Tetragonal ZrPt2In from first principles

This crystal was modelled from ZrPt2In (Fm-3m) by rearranging the Zr and In atoms into a pattern of space group P42/mmc.

r2SCAN: meta-GGA DFT (our DFT code), gave the structure
HSE06: hybrid DFT (our DFT code), at the r2SCAN geometry
PBEsol: plane-wave DFT (our DFT code), relaxed for itself
PET-OMAD-S: machine-learned potential, relaxed for itself

Computing times, on virtual CPUs of a shared AMD EPYC server
Method | k-points | One run
r2SCAN (our DFT code) | 5×5×5 | 84 s on 1 CPU
r2SCAN (VASP) | 5×5×5 | not given
PBEsol (our DFT code) | 5×5×5 | 55 s on 1 CPU
r2SCAN+SOC (our DFT code) | 5×5×5 | 68 s on 4 CPUs
MVS (VASP) | 5×5×5 | not given
HSE06 (our DFT code) | 5×5×5 | 51 s on 12 CPUs
PET-OMAD-S | n/a | under 1 s on 1 CPU
One run is the wall time to compute the 16-atom cell from scratch, at fixed geometry with those k-points, plus any analysis of its bands, orbitals and charges, which differs between methods.

A machine-learned potential finds that this structure, once disturbed, distorts and gains at least 15 meV per atom. HSE06 tends to make a metal's bands too wide and its moments too large, so a GGA is often nearer to measurement. The density of states is a broadened average over interpolated bands, and can be 20% or more from the value at the Fermi level itself.

data_ZrPt2In
_symmetry_space_group_name_H-M 'P42/mmc'
_symmetry_Int_Tables_number 131
_cell_length_a 6.682
_cell_length_b 6.682
_cell_length_c 6.614
_cell_angle_alpha 90
_cell_angle_beta 90
_cell_angle_gamma 90
loop_
_atom_site_label
_atom_site_fract_x
_atom_site_fract_y
_atom_site_fract_z
Zr1 0 0.5 0
Zr2 0 0 0
In1 0.5 0.5 0
In2 0.5 0 0
Pt1 0.2391 0.2391 0.25

Formation energy (eV/atom): r2SCAN gives −0.800, PBEsol gives −0.712, PET-OMAD-S gives −0.723
Volume per atom (Å³): r2SCAN gives 18.46, PBEsol gives 18.03, PET-OMAD-S gives 18.02
Bulk modulus (GPa): PET-OMAD-S gives 141
Density of states within 0.4 eV of E_F (states/eV per atom): r2SCAN gives 0.58, HSE06 gives 0.46, PBEsol gives 0.65

It has no band gap in r2SCAN, and the states at the Fermi level are mainly Zr d and Pt d. It has none in HSE06 either.

At 0 K, PBEsol finds it unstable, with imaginary vibration at the zone centre (down to 58i cm⁻¹). In r2SCAN another ordering, of space group Fm-3m, lies 115 meV/atom lower.